Relaxed structures: K3BiO3

Biaxial strain was applied to K3BiO3 in the (111) plane. Positive strain is tensile. Indices refer to the conventional cell of the ordered crystal (P213). The atoms and the rest of the lattice relaxed, so that the only stress is the imposed one.

K3BiO3 (P213), relaxed in PBEsol (GPAW):
{"group": "P2_13", "cell": {"a": 8.346}, "sites": [["Bi", "4a", 0.0225, 0.9775, 0.4775], ["K", "4a", 0.0255, 0.0255, 0.0255], ["K", "4a", 0.2055, 0.2945, 0.7055], ["K", "4a", 0.2099, 0.7099, 0.7901], ["O", "12b", 0.0043, 0.2195, 0.4296]]}

K3BiO3 (P213), -0.75% biaxial strain in the (111) plane, relaxed in PBEsol (GPAW):
{"group": "R3", "cell": {"a": 11.715, "c": 14.543}, "sites": [["Bi", "3a", 0, 0, 0.5216], ["Bi", "9b", 0.1517, 0.8012, 0.8265], ["K", "3a", 0, 0, 0.0249], ["K", "3a", 0, 0, 0.2905], ["K", "3a", 0, 0, 0.7953], ["K", "9b", 0.1365, 0.3628, 0.0682], ["K", "9b", 0.139, 0.3599, 0.5701], ["K", "9b", 0.1499, 0.7968, 0.3254], ["O", "9b", 0.0036, 0.2147, 0.2177], ["O", "9b", 0.0483, 0.2404, 0.7351], ["O", "9b", 0.0533, 0.8809, 0.4512], ["O", "9b", 0.0669, 0.857, 0.9284]]}

K3BiO3 (P213), -1.5% biaxial strain in the (111) plane, relaxed in PBEsol (GPAW):
{"group": "R3", "cell": {"a": 11.627, "c": 14.636}, "sites": [["Bi", "3a", 0, 0, 0.5207], ["Bi", "9b", 0.1517, 0.799, 0.8271], ["K", "3a", 0, 0, 0.0243], ["K", "3a", 0, 0, 0.291], ["K", "3a", 0, 0, 0.7962], ["K", "9b", 0.136, 0.3625, 0.0679], ["K", "9b", 0.1382, 0.3596, 0.5703], ["K", "9b", 0.15, 0.7941, 0.3261], ["O", "9b", 0.0056, 0.2159, 0.2175], ["O", "9b", 0.0515, 0.2414, 0.7349], ["O", "9b", 0.054, 0.8805, 0.4506], ["O", "9b", 0.0667, 0.856, 0.9282]]}

K3BiO3 (P213), -2.25% biaxial strain in the (111) plane, relaxed in PBEsol (GPAW):
{"group": "R3", "cell": {"a": 11.538, "c": 14.74}, "sites": [["Bi", "3a", 0, 0, 0.5196], ["Bi", "9b", 0.1518, 0.7967, 0.8278], ["K", "3a", 0, 0, 0.0236], ["K", "3a", 0, 0, 0.2915], ["K", "3a", 0, 0, 0.7972], ["K", "9b", 0.1353, 0.3622, 0.0675], ["K", "9b", 0.1373, 0.3592, 0.5705], ["K", "9b", 0.1503, 0.7914, 0.3269], ["O", "9b", 0.0077, 0.2172, 0.2174], ["O", "9b", 0.0547, 0.88, 0.45], ["O", "9b", 0.0549, 0.2424, 0.7347], ["O", "9b", 0.0666, 0.855, 0.928]]}

K3BiO3 (P213), -2.25% biaxial strain in the (111) plane, other dimensions held, relaxed in PBEsol (GPAW):
{"group": "R3", "cell": {"a": 11.538, "c": 14.456}, "sites": [["Bi", "3a", 0, 0, 0.5235], ["Bi", "9b", 0.15, 0.7962, 0.8261], ["K", "3a", 0, 0, 0.0276], ["K", "3a", 0, 0, 0.2925], ["K", "3a", 0, 0, 0.7971], ["K", "9b", 0.1351, 0.3635, 0.0674], ["K", "9b", 0.1373, 0.3608, 0.5697], ["K", "9b", 0.1476, 0.7905, 0.3248], ["O", "9b", 0.0058, 0.214, 0.2165], ["O", "9b", 0.0519, 0.2403, 0.7338], ["O", "9b", 0.0527, 0.8785, 0.4522], ["O", "9b", 0.0655, 0.8537, 0.9292]]}
